Tetragonal Y5NiSe4 from first principles

The starting structure is a calculated one from the Alexandria database (agm006087827).

Method
We optimised the atoms and lattice with plane-wave r2SCAN in our DFT code, keeping the symmetry. For comparison we relaxed it with the hybrid HSE06 (our DFT code) and PBEsol (our DFT code).

Computing times, on virtual CPUs of a shared AMD EPYC server
Method | k-points | One run
r2SCAN (our DFT code) | 6×6×6 | 64 s on 1 CPU
r2SCAN (GPAW) | 6×6×6 | not given
PBEsol (our DFT code) | 6×6×6 | 37 s on 1 CPU
r2SCAN+rVV10 (our DFT code) | 6×6×6 | 42 s on 1 CPU
HISS (our DFT code) | 6×6×6 | 46 s on 8 CPUs
HSE06 (our DFT code) | 6×6×6 | 50 s on 8 CPUs
PBEsol+DMFT (w2dynamics) | 8×8×8 | not given
One run is the wall time to compute the 10-atom cell from scratch, at fixed geometry with those k-points, plus any analysis of its bands, orbitals and charges, which differs between methods. DMFT's k-points and times are for primitive cells, which can have fewer atoms, and one run covers its bands and all the iterations of its loop.

The properties listed below are for a state with no moment on Ni. HSE06 tends to make a metal's bands too wide and its moments too large, so a GGA is often nearer to measurement. The density of states is a broadened average over interpolated bands, and can be 20% or more from the value at the Fermi level itself.

Properties
Property | Method and value
Formation energy (eV/atom) | r2SCAN gives −1.727, HSE06 gives −1.686, PBEsol gives −1.562
Volume per atom (Å³) | r2SCAN gives 23.85, HSE06 gives 23.60, PBEsol gives 22.80
Bulk modulus (GPa) | PBEsol gives 80
Density of states at E_F (states/eV per atom) | r2SCAN gives 0.66, HSE06 gives 0.54, PBEsol gives 0.66
Shear modulus (GPa) | PBEsol gives 43
Debye temperature from elasticity (K) | PBEsol gives 312

It has no band gap in r2SCAN, and the states at the Fermi level are mainly Y d. It has none in HISS or HSE06 either. Dynamical mean-field theory (PBEsol+DMFT in w2dynamics; U = 8.5 eV and J = 0.93 eV on Ni d; a static U of 3 eV on Se p) describes the paramagnet at 600 K. Such results depend on U and J, and some true Mott insulators stay metals. The paramagnet is a Fermi liquid. It has a mass enhancement of 1.0 and no large unscreened d moment.

Stability
At 0 K, PBEsol finds no imaginary vibration at the zone centre.

Structure
The crystal is tetragonal (I4/m). Its primitive cell in fractional coordinates:
a, b, c = 7.04, 7.04, 7.04 Å; α, β, γ = 99.74°, 99.74°, 131.42°
Ni 0.5 0.5 0
Se 0.0923 0.6936 0.7859
Se 0.9077 0.3064 0.2141
Se 0.3064 0.0923 0.3987
Se 0.6936 0.9077 0.6013
Y 0 0 0
Y 0.2228 0.4056 0.6284
Y 0.7772 0.5944 0.3716
Y 0.5944 0.2228 0.8172
Y 0.4056 0.7772 0.1828